Crystal record: Ga4Se4TeS (C2/m)

This crystal was derived from Sb2Se2Te (R-3m) by replacing 50% of the Te by S in an ordered pattern, then replacing Sb by Ga.

We optimised the atoms and lattice with plane-wave r2SCAN+rVV10 in VASP, keeping the symmetry. For comparison we relaxed it with rev-vdW-DF2 (VASP).

Computing times, on virtual CPUs of a shared Intel Xeon server
Method | k-points | One run
r2SCAN+rVV10 (VASP) | 8×5×8 | 4.3 min on 8 CPUs
rev-vdW-DF2 (VASP) | 8×5×8 | 3 min on 4 CPUs
HSE06 (VASP) | 5×3×5 | 35 min on 16 CPUs
One run is the wall time to compute the 10-atom cell from scratch, at fixed geometry with those k-points, plus any analysis of its bands, orbitals and charges, which differs between methods.

A machine-learned potential finds that this structure, once disturbed, distorts and gains at least 48 meV per atom. The formation energy's elemental references include the S8 molecule. The density of states is a broadened average over interpolated bands, and can be 20% or more from the value at the Fermi level itself.

Method | Formation energy (eV/atom) | Volume per atom (Å³) | Density of states at E_F (states/eV per atom)
r2SCAN+rVV10 | −0.481 | 22.40 | 0.13
rev-vdW-DF2 | −0.402 | 22.57 | 0.17

It has no band gap in r2SCAN+rVV10.

{"space_group": "C2/m (No. 12)", "abc_angstrom": [18.921, 3.617, 6.644], "angles": [90, 99.89, 90], "sites": [["Se", "4i", 0.3332, 0, 0.1111], ["Se", "4i", 0.1656, 0, 0.3556], ["Ga", "4i", 0.1152, 0, 0.6669], ["Ga", "4i", 0.5877, 0, 0.164], ["S", "2a", 0, 0, 0], ["Te", "2d", 0, 0.5, 0.5]]}